Relaxed structures: Rh2AgSe4

One point defect at a time was put into Rh2AgSe4: Ag-on-Rh antisite; Rh-on-Ag antisite; Rh interstitial. The perfect cell has 28 atoms. Its lattice was held, and the atoms relaxed.

A neutral Ag-on-Rh antisite in Rh2AgSe4 (I41/amd), 28-atom cell, relaxed in r2SCAN:
{"group": "P2/m", "cell": {"a": 7.481, "b": 7.481, "c": 10.58, "beta": 90.0}, "sites": [["Ag", "1c", 0, 0, 0.5], ["Ag", "2m", 0.2488, 0, 0.876], ["Ag", "2n", 0.2472, 0.5, 0.6273], ["Rh", "1b", 0, 0.5, 0], ["Rh", "1e", 0.5, 0.5, 0], ["Rh", "1g", 0.5, 0, 0.5], ["Rh", "4o", 0.2531, 0.2492, 0.2468], ["Se", "2m", 0.0381, 0, 0.2527], ["Se", "2m", 0.4729, 0, 0.2639], ["Se", "2n", 0.0337, 0.5, 0.2335], ["Se", "2n", 0.4703, 0.5, 0.2329], ["Se", "4o", 0.2503, 0.282, 0.0134], ["Se", "4o", 0.2631, 0.228, 0.4802]]}

A neutral Ag-on-Rh antisite in Rh2AgSe4 (I41/amd), 28-atom cell, relaxed in PBEsol:
{"group": "P2/m", "cell": {"a": 7.413, "b": 7.413, "c": 10.479, "beta": 90.0}, "sites": [["Ag", "1c", 0, 0, 0.5], ["Ag", "2m", 0.2496, 0, 0.876], ["Ag", "2n", 0.2478, 0.5, 0.6274], ["Rh", "1b", 0, 0.5, 0], ["Rh", "1e", 0.5, 0.5, 0], ["Rh", "1g", 0.5, 0, 0.5], ["Rh", "4o", 0.2526, 0.2492, 0.247], ["Se", "2m", 0.0374, 0, 0.2529], ["Se", "2m", 0.4721, 0, 0.2641], ["Se", "2n", 0.0335, 0.5, 0.2335], ["Se", "2n", 0.4698, 0.5, 0.2331], ["Se", "4o", 0.2502, 0.282, 0.0134], ["Se", "4o", 0.2631, 0.228, 0.4805]]}

A neutral Rh-on-Ag antisite in Rh2AgSe4 (I41/amd), 28-atom cell, relaxed in r2SCAN:
{"group": "P-4m2", "cell": {"a": 7.481, "c": 10.58}, "sites": [["Ag", "1b", 0.5, 0.5, 0], ["Ag", "2g", 0, 0.5, 0.7521], ["Rh", "1d", 0, 0, 0.5], ["Rh", "4j", 0, 0.2462, 0.1285], ["Rh", "4k", 0.2489, 0.5, 0.3808], ["Se", "4j", 0, 0.2199, 0.8937], ["Se", "4j", 0, 0.2689, 0.3705], ["Se", "4k", 0.2177, 0.5, 0.1457], ["Se", "4k", 0.2828, 0.5, 0.6122]]}

A neutral Rh-on-Ag antisite in Rh2AgSe4 (I41/amd), 28-atom cell, relaxed in PBEsol:
{"group": "P-4m2", "cell": {"a": 7.413, "c": 10.479}, "sites": [["Ag", "1b", 0.5, 0.5, 0], ["Ag", "2g", 0, 0.5, 0.7517], ["Rh", "1d", 0, 0, 0.5], ["Rh", "4j", 0, 0.2468, 0.1287], ["Rh", "4k", 0.2476, 0.5, 0.3801], ["Se", "4j", 0, 0.2196, 0.8929], ["Se", "4j", 0, 0.2685, 0.3699], ["Se", "4k", 0.2175, 0.5, 0.1451], ["Se", "4k", 0.2823, 0.5, 0.612]]}

A neutral Rh interstitial in Rh2AgSe4 (I41/amd), 28-atom cell, relaxed in r2SCAN:
29
Lattice="5.2901 0 -5.2901 5.2901 0 5.2901 0 -10.5801 0" pbc="T T T"
Se 4.226 -9.406 -3.769
Ag 2.618 -7.847 -2.386
Se 3.792 -1.471 -1.572
Se 6.812 -9.032 -1.509
Rh 6.631 -6.508 -1.439
Rh 3.999 -3.907 -1.351
Se 4.186 -6.338 -1.174
Se 6.482 -4.041 -1.207
Ag 5.407 -0.122 -0.184
Ag 0.077 -5.174 -0.022
Rh 8.13 -7.994 0.232
Se 3.853 -9.121 1.097
Se 4.181 -4.128 1.145
Se 1.188 -1.132 1.096
Rh 1.393 -9.221 1.202
Rh 4.012 -6.687 1.244
Se 6.494 -6.411 1.175
Rh 9.275 -1.247 1.249
Rh 6.669 -3.929 1.273
Se 1.538 -6.735 1.377
Se 9.133 -3.733 1.441
Se 6.803 -1.462 1.425
Ag 2.696 -2.606 2.575
Rh 3.996 -9.226 3.493
Se 6.816 -3.744 3.747
Se 3.846 -6.656 3.794
Rh 6.609 -1.276 3.9
Se 4.13 -1.05 4.047
Se 6.355 -9.406 4.068

A neutral Rh interstitial in Rh2AgSe4 (I41/amd), 28-atom cell, relaxed in PBEsol:
29
Lattice="5.2416 0 -5.2416 5.2416 0 5.2416 0 -10.4786 0" pbc="T T T"
Se 4.214 -9.329 -3.695
Ag 2.605 -7.786 -2.37
Se 3.738 -1.466 -1.572
Se 6.741 -8.927 -1.5
Rh 6.565 -6.448 -1.398
Rh 3.941 -3.873 -1.319
Se 6.404 -3.998 -1.176
Se 4.136 -6.282 -1.133
Ag 5.405 -0.168 -0.243
Ag 0.084 -5.14 0.006
Rh 8.094 -7.932 0.223
Se 3.853 -9.055 0.972
Se 1.18 -1.131 1.081
Rh 1.423 -9.147 1.206
Se 6.448 -6.356 1.167
Se 4.13 -4.106 1.156
Rh 9.19 -1.233 1.223
Rh 3.995 -6.657 1.28
Rh 6.594 -3.896 1.282
Se 1.537 -6.682 1.386
Se 9.037 -3.702 1.441
Se 6.74 -1.451 1.412
Ag 2.663 -2.583 2.573
Rh 3.94 -9.076 3.346
Se 6.734 -3.691 3.732
Se 3.805 -6.556 3.762
Rh 6.526 -1.235 3.86
Se 6.263 -9.285 4.037
Se 4.068 -0.986 3.999
